Relaxed structures: Li3BiTe4

In Li3BiTe4, every Te atom was replaced by S or Se. Each began in the structure of Li3BiTe4, and the atoms and the lattice relaxed within its symmetry.

Li3BiS4 (I4/mmm), relaxed in PBEsol (GPAW):
{"group": "I4/mmm", "cell": {"a": 5.303, "c": 10.388}, "sites": [["Bi", "2a", 0, 0, 0], ["Li", "2b", 0, 0, 0.5], ["Li", "4d", 0, 0.5, 0.25], ["S", "4c", 0, 0.5, 0], ["S", "4e", 0, 0, 0.2497]]}

Li3BiSe4 (I4/mmm), unstable to distortion according to a learned potential, relaxed in PBEsol (GPAW):
{"group": "I4/mmm", "cell": {"a": 5.565, "c": 10.892}, "sites": [["Bi", "2a", 0, 0, 0], ["Li", "2b", 0, 0, 0.5], ["Li", "4d", 0, 0.5, 0.25], ["Se", "4c", 0, 0.5, 0], ["Se", "4e", 0, 0, 0.2566]]}
